Relaxed structures: SnS

Superlattices of SnS and SnSe were built with (010) interfaces. Each has n planes of S and then n of Se, and n was varied. Each stands free: its atoms and lattice relaxed, so the two kinds of layer share one in-plane lattice. The two pure crystals are given unstrained, in the same structure.

Sn2SeS (Pmc21), 1 + 1 superlattice, relaxed in rev-vdW-DF2 (VASP):
{"group": "Pmc2_1", "cell": {"a": 4.11, "b": 4.416, "c": 11.515}, "sites": [["S", "2b", 0.5, 0.2289, 0.8509], ["Se", "2a", 0, 0.2703, 0.1431], ["Sn", "2a", 0, 0.38, 0.3824], ["Sn", "2b", 0.5, 0.1603, 0.6237]]}

Sn2SeS (P21/c), 2 + 2 superlattice, relaxed in rev-vdW-DF2 (VASP):
{"group": "P2_1/c", "cell": {"a": 8.239, "b": 4.371, "c": 11.563, "beta": 90.05}, "sites": [["S", "4e", 0.1227, 0.0181, 0.6511], ["Se", "4e", 0.374, 0.527, 0.8586], ["Sn", "4e", 0.1173, 0.1018, 0.8776], ["Sn", "4e", 0.3657, 0.61, 0.6204]]}
